Relaxed structures: In6GaPAs6

Shear strain was applied to In6GaPAs6 between [010] and [001]. The strain is the decrease of the right angle between them, in hundredths of a radian. Indices refer to the conventional cell of the ordered crystal (Imm2). On the tetragonal axes of the simpler crystal in which P and As aren't told apart, [001] is of the type <001> and [010] is of the type <100>. Only the atoms relaxed in the strained cells.

In6GaPAs6 (Imm2), +1.2% shear strain between [010] and [001], relaxed in PBE (VASP):
{"group": "Cm", "cell": {"a": 42.81, "b": 4.311, "c": 4.311, "beta": 95.09}, "sites": [["As", "2a", 0.0682, 0.5, 0.566], ["As", "2a", 0.1418, 0, 0.1402], ["As", "2a", 0.2154, 0.5, 0.7142], ["As", "2a", 0.289, 0, 0.2883], ["As", "2a", 0.431, 0, 0.4302], ["As", "2a", 0.4945, 0.5, 0.9924], ["Ga", "2a", 0.4627, 0.5, 0.4625], ["In", "2a", 0.0315, 0.5, 0.032], ["In", "2a", 0.105, 0, 0.6061], ["In", "2a", 0.1786, 0.5, 0.1801], ["In", "2a", 0.2522, 0, 0.7543], ["In", "2a", 0.3257, 0.5, 0.3281], ["In", "2a", 0.3941, 0, 0.8961], ["P", "2a", 0.3599, 0.5, 0.8596]]}

In6GaPAs6 (Imm2), +2.4% shear strain between [010] and [001], relaxed in PBE (VASP):
{"group": "Cm", "cell": {"a": 42.761, "b": 4.311, "c": 4.312, "beta": 94.41}, "sites": [["As", "2a", 0.0683, 0.5, 0.5636], ["As", "2a", 0.1419, 0, 0.1385], ["As", "2a", 0.2155, 0.5, 0.713], ["As", "2a", 0.289, 0, 0.2877], ["As", "2a", 0.431, 0, 0.4292], ["As", "2a", 0.4945, 0.5, 0.9902], ["Ga", "2a", 0.4627, 0.5, 0.4621], ["In", "2a", 0.0315, 0.5, 0.0323], ["In", "2a", 0.105, 0, 0.6072], ["In", "2a", 0.1786, 0.5, 0.1816], ["In", "2a", 0.2522, 0, 0.7564], ["In", "2a", 0.3257, 0.5, 0.3308], ["In", "2a", 0.3941, 0, 0.8979], ["P", "2a", 0.3599, 0.5, 0.8596]]}

In6GaPAs6 (Imm2), +3.6% shear strain between [010] and [001], relaxed in PBE (VASP):
{"group": "Cm", "cell": {"a": 42.713, "b": 4.311, "c": 4.312, "beta": 93.73}, "sites": [["As", "2a", 0.0683, 0.5, 0.5612], ["As", "2a", 0.1419, 0, 0.1369], ["As", "2a", 0.2155, 0.5, 0.7118], ["As", "2a", 0.289, 0, 0.287], ["As", "2a", 0.431, 0, 0.4283], ["As", "2a", 0.4945, 0.5, 0.988], ["Ga", "2a", 0.4627, 0.5, 0.4617], ["In", "2a", 0.0315, 0.5, 0.0326], ["In", "2a", 0.105, 0, 0.6083], ["In", "2a", 0.1786, 0.5, 0.1832], ["In", "2a", 0.2522, 0, 0.7585], ["In", "2a", 0.3257, 0.5, 0.3334], ["In", "2a", 0.3941, 0, 0.8997], ["P", "2a", 0.3599, 0.5, 0.8595]]}
